Relaxed structures: MnAl

Biaxial strain was applied to MnAl in the (111) plane. Positive strain is tensile. The atoms and the rest of the lattice relaxed, so that the only stress is the imposed one.

MnAl (Pm-3m), spin-polarized, relaxed in SCAN+rVV10 (VASP):
{"group": "Pm-3m", "cell": {"a": 3.017}, "sites": [["Al", "1b", 0.5, 0.5, 0.5], ["Mn", "1a", 0, 0, 0]]}

MnAl (Pm-3m), -1% biaxial strain in the (111) plane, spin-polarized, relaxed in r2SCAN (our DFT code):
{"group": "R-3m", "cell": {"a": 4.251, "c": 5.266}, "sites": [["Al", "3b", 0, 0, 0.5], ["Mn", "3a", 0, 0, 0]]}

MnAl (Pm-3m), -1% biaxial strain in the (111) plane, spin-polarized, relaxed in PBEsol (VASP):
{"group": "R-3m", "cell": {"a": 4.08, "c": 5.079}, "sites": [["Al", "3b", 0, 0, 0.5], ["Mn", "3a", 0, 0, 0]]}

MnAl (Pm-3m), -1% biaxial strain in the (111) plane, spin-polarized, relaxed in LDA (our DFT code):
{"group": "R-3m", "cell": {"a": 4.034, "c": 5.02}, "sites": [["Al", "3b", 0, 0, 0.5], ["Mn", "3a", 0, 0, 0]]}

MnAl (Pm-3m), -1% biaxial strain in the (111) plane, spin-polarized, relaxed in SCAN+rVV10 (VASP):
{"group": "R-3m", "cell": {"a": 4.223, "c": 5.223}, "sites": [["Al", "3b", 0, 0, 0.5], ["Mn", "3a", 0, 0, 0]]}

MnAl (Pm-3m), -1% biaxial strain in the (111) plane, spin-polarized, relaxed in HSE06 (our DFT code):
{"group": "R-3m", "cell": {"a": 4.342, "c": 5.382}, "sites": [["Al", "3b", 0, 0, 0.5], ["Mn", "3a", 0, 0, 0]]}

MnAl (Pm-3m), +1% biaxial strain in the (111) plane, spin-polarized, relaxed in r2SCAN (our DFT code):
{"group": "R-3m", "cell": {"a": 4.337, "c": 5.248}, "sites": [["Al", "3b", 0, 0, 0.5], ["Mn", "3a", 0, 0, 0]]}

MnAl (Pm-3m), +1% biaxial strain in the (111) plane, spin-polarized, relaxed in PBEsol (VASP):
{"group": "R-3m", "cell": {"a": 4.162, "c": 5.017}, "sites": [["Al", "3b", 0, 0, 0.5], ["Mn", "3a", 0, 0, 0]]}

MnAl (Pm-3m), +1% biaxial strain in the (111) plane, spin-polarized, relaxed in LDA (our DFT code):
{"group": "R-3m", "cell": {"a": 4.116, "c": 4.964}, "sites": [["Al", "3b", 0, 0, 0.5], ["Mn", "3a", 0, 0, 0]]}

MnAl (Pm-3m), +1% biaxial strain in the (111) plane, spin-polarized, relaxed in SCAN+rVV10 (VASP):
{"group": "R-3m", "cell": {"a": 4.308, "c": 5.207}, "sites": [["Al", "3b", 0, 0, 0.5], ["Mn", "3a", 0, 0, 0]]}

MnAl (Pm-3m), +1% biaxial strain in the (111) plane, spin-polarized, relaxed in HSE06 (our DFT code):
{"group": "R-3m", "cell": {"a": 4.43, "c": 5.364}, "sites": [["Al", "3b", 0, 0, 0.5], ["Mn", "3a", 0, 0, 0]]}

MnAl (Pm-3m), +2% biaxial strain in the (111) plane, spin-polarized, relaxed in r2SCAN (our DFT code):
{"group": "R-3m", "cell": {"a": 4.38, "c": 5.238}, "sites": [["Al", "3b", 0, 0, 0.5], ["Mn", "3a", 0, 0, 0]]}

MnAl (Pm-3m), +2% biaxial strain in the (111) plane, spin-polarized, relaxed in PBEsol (VASP):
{"group": "R-3m", "cell": {"a": 4.204, "c": 4.989}, "sites": [["Al", "3b", 0, 0, 0.5], ["Mn", "3a", 0, 0, 0]]}

MnAl (Pm-3m), +2% biaxial strain in the (111) plane, spin-polarized, relaxed in LDA (our DFT code):
{"group": "R-3m", "cell": {"a": 4.157, "c": 4.94}, "sites": [["Al", "3b", 0, 0, 0.5], ["Mn", "3a", 0, 0, 0]]}

MnAl (Pm-3m), +2% biaxial strain in the (111) plane, spin-polarized, relaxed in SCAN+rVV10 (VASP):
{"group": "R-3m", "cell": {"a": 4.351, "c": 5.189}, "sites": [["Al", "3b", 0, 0, 0.5], ["Mn", "3a", 0, 0, 0]]}

MnAl (Pm-3m), +2% biaxial strain in the (111) plane, spin-polarized, relaxed in HSE06 (our DFT code):
{"group": "R-3m", "cell": {"a": 4.474, "c": 5.358}, "sites": [["Al", "3b", 0, 0, 0.5], ["Mn", "3a", 0, 0, 0]]}

MnAl (Pm-3m), +2% biaxial strain in the (111) plane, other dimensions held, spin-polarized, relaxed in r2SCAN (our DFT code):
{"group": "R-3m", "cell": {"a": 4.38, "c": 5.259}, "sites": [["Al", "3b", 0, 0, 0.5], ["Mn", "3a", 0, 0, 0]]}

MnAl (Pm-3m), +2% biaxial strain in the (111) plane, other dimensions held, spin-polarized, relaxed in PBEsol (VASP):
{"group": "R-3m", "cell": {"a": 4.204, "c": 5.047}, "sites": [["Al", "3b", 0, 0, 0.5], ["Mn", "3a", 0, 0, 0]]}

MnAl (Pm-3m), +2% biaxial strain in the (111) plane, other dimensions held, spin-polarized, relaxed in LDA (our DFT code):
{"group": "R-3m", "cell": {"a": 4.157, "c": 4.991}, "sites": [["Al", "3b", 0, 0, 0.5], ["Mn", "3a", 0, 0, 0]]}

MnAl (Pm-3m), +2% biaxial strain in the (111) plane, other dimensions held, spin-polarized, relaxed in SCAN+rVV10 (VASP):
{"group": "R-3m", "cell": {"a": 4.351, "c": 5.224}, "sites": [["Al", "3b", 0, 0, 0.5], ["Mn", "3a", 0, 0, 0]]}

MnAl (Pm-3m), +2% biaxial strain in the (111) plane, other dimensions held, spin-polarized, relaxed in HSE06 (our DFT code):
{"group": "R-3m", "cell": {"a": 4.474, "c": 5.372}, "sites": [["Al", "3b", 0, 0, 0.5], ["Mn", "3a", 0, 0, 0]]}
